Relaxed structures: CuGaO2

In CuGaO2, every Cu atom was replaced by Li, Ag or In. Each began in the structure of CuGaO2, and the atoms and the lattice relaxed within its symmetry.

AgGaO2 (R3m), relaxed in PBEsol (Quantum ESPRESSO):
{"group": "R3m", "cell": {"a": 3.144, "c": 18.547}, "sites": [["Ag", "3a", 0, 0, 0.5084], ["Ga", "3a", 0, 0, 0.0062], ["O", "3a", 0, 0, 0.1011], ["O", "3a", 0, 0, 0.6343]]}

InGaO2 (R3m), relaxed in PBEsol (Quantum ESPRESSO):
{"group": "R3m", "cell": {"a": 3.173, "c": 21.963}, "sites": [["Ga", "3a", 0, 0, 0.9886], ["In", "3a", 0, 0, 0.5084], ["O", "3a", 0, 0, 0.3476], ["O", "3a", 0, 0, 0.9054]]}
